Relaxed structures: WNbV2C3

In WNbV2C3, a fraction x of the V atoms was replaced by Cr. Every composition used one cell of 14 atoms with 4 of these sites, and the atoms and the lattice relaxed.

WNbV2C3 (Cm), relaxed in r2SCAN:
{"group": "Cm", "cell": {"a": 5.177, "b": 2.99, "c": 9.889, "beta": 100.03}, "sites": [["C", "2a", 0.0053, 0.5, 0.5155], ["C", "2a", 0.0895, 0, 0.2686], ["C", "2a", 0.4928, 0.5, 0.9787], ["Nb", "2a", 0.375, 0, 0.1257], ["V", "2a", 0.2066, 0, 0.6194], ["V", "2a", 0.2968, 0.5, 0.3898], ["W", "2a", 0.119, 0.5, 0.8572]]}

WNbV2C3 (Cm), relaxed in PBEsol:
{"group": "Cm", "cell": {"a": 5.146, "b": 2.972, "c": 9.828, "beta": 100.06}, "sites": [["C", "2a", 0.007, 0, 0.0203], ["C", "2a", 0.4105, 0.5, 0.7315], ["C", "2a", 0.4948, 0, 0.4851], ["Nb", "2a", 0.1249, 0.5, 0.8742], ["V", "2a", 0.2031, 0, 0.6099], ["V", "2a", 0.2934, 0.5, 0.3809], ["W", "2a", 0.3813, 0, 0.1431]]}

WNbV2C3 (Cm), relaxed in HSE06:
{"group": "Cm", "cell": {"a": 5.14, "b": 2.971, "c": 9.828, "beta": 99.96}, "sites": [["C", "2a", 0.0063, 0, 0.0202], ["C", "2a", 0.4105, 0.5, 0.7309], ["C", "2a", 0.4955, 0, 0.485], ["Nb", "2a", 0.1251, 0.5, 0.8747], ["V", "2a", 0.2035, 0, 0.6103], ["V", "2a", 0.2945, 0.5, 0.3817], ["W", "2a", 0.3794, 0, 0.1423]]}

W2Nb2V3CrC6 (Pm), relaxed in PBEsol:
{"group": "Pm", "cell": {"a": 5.132, "b": 2.96, "c": 9.776, "beta": 100.04}, "sites": [["C", "1a", 0.0882, 0, 0.2692], ["C", "1a", 0.503, 0, 0.5174], ["C", "1a", 0.9944, 0, 0.9773], ["C", "1b", 0.0081, 0.5, 0.5202], ["C", "1b", 0.4926, 0.5, 0.9793], ["C", "1b", 0.5907, 0.5, 0.2699], ["Cr", "1a", 0.2059, 0, 0.6157], ["Nb", "1a", 0.3745, 0, 0.1259], ["Nb", "1b", 0.8748, 0.5, 0.124], ["V", "1a", 0.7976, 0, 0.3916], ["V", "1b", 0.2957, 0.5, 0.3918], ["V", "1b", 0.7048, 0.5, 0.6212], ["W", "1a", 0.6176, 0, 0.8549], ["W", "1b", 0.1221, 0.5, 0.8517]]}

W2Nb2V3CrC6 (Pm), relaxed in HSE06:
{"group": "Pm", "cell": {"a": 5.121, "b": 2.957, "c": 9.747, "beta": 98.74}, "sites": [["C", "1a", 0.0085, 0, 0.9765], ["C", "1a", 0.0857, 0, 0.27], ["C", "1a", 0.4899, 0, 0.5173], ["C", "1b", 0.5058, 0.5, 0.9801], ["C", "1b", 0.589, 0.5, 0.2707], ["C", "1b", 0.9932, 0.5, 0.5204], ["Cr", "1a", 0.1888, 0, 0.6145], ["Nb", "1a", 0.3787, 0, 0.1257], ["Nb", "1b", 0.8805, 0.5, 0.1241], ["V", "1a", 0.7886, 0, 0.3912], ["V", "1b", 0.2864, 0.5, 0.3923], ["V", "1b", 0.6883, 0.5, 0.6211], ["W", "1a", 0.6399, 0, 0.8562], ["W", "1b", 0.1469, 0.5, 0.8498]]}

WNbVCrC3 (Pm), relaxed in PBEsol:
{"group": "Pm", "cell": {"a": 5.121, "b": 2.957, "c": 9.744, "beta": 100.25}, "sites": [["C", "1a", 0.0861, 0, 0.2708], ["C", "1a", 0.5056, 0, 0.5167], ["C", "1a", 0.9931, 0, 0.9772], ["C", "1b", 0.0092, 0.5, 0.5202], ["C", "1b", 0.491, 0.5, 0.9804], ["C", "1b", 0.5952, 0.5, 0.2732], ["Cr", "1a", 0.2062, 0, 0.6119], ["Cr", "1a", 0.7979, 0, 0.3936], ["Nb", "1a", 0.3742, 0, 0.1263], ["Nb", "1b", 0.8758, 0.5, 0.125], ["V", "1b", 0.2965, 0.5, 0.3897], ["V", "1b", 0.7063, 0.5, 0.619], ["W", "1a", 0.6133, 0, 0.8552], ["W", "1b", 0.1196, 0.5, 0.8508]]}

WNbVCrC3 (Pm), relaxed in HSE06:
{"group": "Pm", "cell": {"a": 5.102, "b": 2.958, "c": 9.807, "beta": 101.41}, "sites": [["C", "1a", 0.0914, 0, 0.2724], ["C", "1a", 0.5202, 0, 0.5166], ["C", "1a", 0.9747, 0, 0.9775], ["C", "1b", 0.0274, 0.5, 0.5211], ["C", "1b", 0.4774, 0.5, 0.981], ["C", "1b", 0.5982, 0.5, 0.2734], ["Cr", "1a", 0.231, 0, 0.6094], ["Cr", "1a", 0.8017, 0, 0.395], ["Nb", "1a", 0.3698, 0, 0.126], ["Nb", "1b", 0.8763, 0.5, 0.1256], ["V", "1b", 0.3081, 0.5, 0.3883], ["V", "1b", 0.7266, 0.5, 0.6187], ["W", "1a", 0.5795, 0, 0.8536], ["W", "1b", 0.0878, 0.5, 0.8514]]}

W2Nb2VCr3C6 (Pm), relaxed in PBEsol:
{"group": "Pm", "cell": {"a": 5.114, "b": 2.953, "c": 9.651, "beta": 100.12}, "sites": [["C", "1a", 0.0876, 0, 0.2719], ["C", "1a", 0.508, 0, 0.5228], ["C", "1a", 0.9934, 0, 0.9764], ["C", "1b", 0.0055, 0.5, 0.5233], ["C", "1b", 0.4929, 0.5, 0.9772], ["C", "1b", 0.5944, 0.5, 0.2735], ["Cr", "1a", 0.2027, 0, 0.6149], ["Cr", "1a", 0.7965, 0, 0.3949], ["Cr", "1b", 0.7053, 0.5, 0.6162], ["Nb", "1a", 0.3744, 0, 0.1242], ["Nb", "1b", 0.8757, 0.5, 0.1251], ["V", "1b", 0.2977, 0.5, 0.3911], ["W", "1a", 0.6173, 0, 0.8502], ["W", "1b", 0.1187, 0.5, 0.8483]]}

W2Nb2VCr3C6 (Pm), relaxed in HSE06:
{"group": "Pm", "cell": {"a": 5.107, "b": 2.944, "c": 9.618, "beta": 98.29}, "sites": [["C", "1a", 0.0129, 0, 0.9763], ["C", "1a", 0.0875, 0, 0.2726], ["C", "1a", 0.4867, 0, 0.5222], ["C", "1b", 0.5127, 0.5, 0.977], ["C", "1b", 0.5921, 0.5, 0.2746], ["C", "1b", 0.9832, 0.5, 0.5247], ["Cr", "1a", 0.1791, 0, 0.6147], ["Cr", "1a", 0.7837, 0, 0.3967], ["Cr", "1b", 0.6781, 0.5, 0.615], ["Nb", "1a", 0.382, 0, 0.1234], ["Nb", "1b", 0.884, 0.5, 0.126], ["V", "1b", 0.2881, 0.5, 0.3899], ["W", "1a", 0.6492, 0, 0.85], ["W", "1b", 0.1507, 0.5, 0.8469]]}

WNbCr2C3 (Cm), spin-polarized, relaxed in r2SCAN (doubtful):
{"group": "Cm", "cell": {"a": 5.218, "b": 3.012, "c": 9.645, "beta": 100.41}, "sites": [["C", "2a", 0.0082, 0, 0.0241], ["C", "2a", 0.409, 0.5, 0.7272], ["C", "2a", 0.4918, 0, 0.4761], ["Cr", "2a", 0.2036, 0, 0.611], ["Cr", "2a", 0.2948, 0.5, 0.3849], ["Nb", "2a", 0.1248, 0.5, 0.8742], ["W", "2a", 0.3828, 0, 0.1476]]}

WNbCr2C3 (Cm), spin-polarized, relaxed in PBEsol:
{"group": "Cm", "cell": {"a": 5.121, "b": 2.955, "c": 9.579, "beta": 100.23}, "sites": [["C", "2a", 0.0068, 0.5, 0.5217], ["C", "2a", 0.0916, 0, 0.2755], ["C", "2a", 0.4928, 0.5, 0.9771], ["Cr", "2a", 0.2041, 0, 0.6139], ["Cr", "2a", 0.2971, 0.5, 0.3919], ["Nb", "2a", 0.3751, 0, 0.126], ["W", "2a", 0.1174, 0.5, 0.8488]]}

WNbCr2C3 (Cm), spin-polarized, relaxed in HSE06 (doubtful):
{"group": "Cm", "cell": {"a": 5.228, "b": 3.018, "c": 9.716, "beta": 100.35}, "sites": [["C", "2a", 0.0075, 0.5, 0.5229], ["C", "2a", 0.0896, 0, 0.2693], ["C", "2a", 0.493, 0.5, 0.9787], ["Cr", "2a", 0.206, 0, 0.6182], ["Cr", "2a", 0.2936, 0.5, 0.3811], ["Nb", "2a", 0.3751, 0, 0.1252], ["W", "2a", 0.1202, 0.5, 0.8596]]}
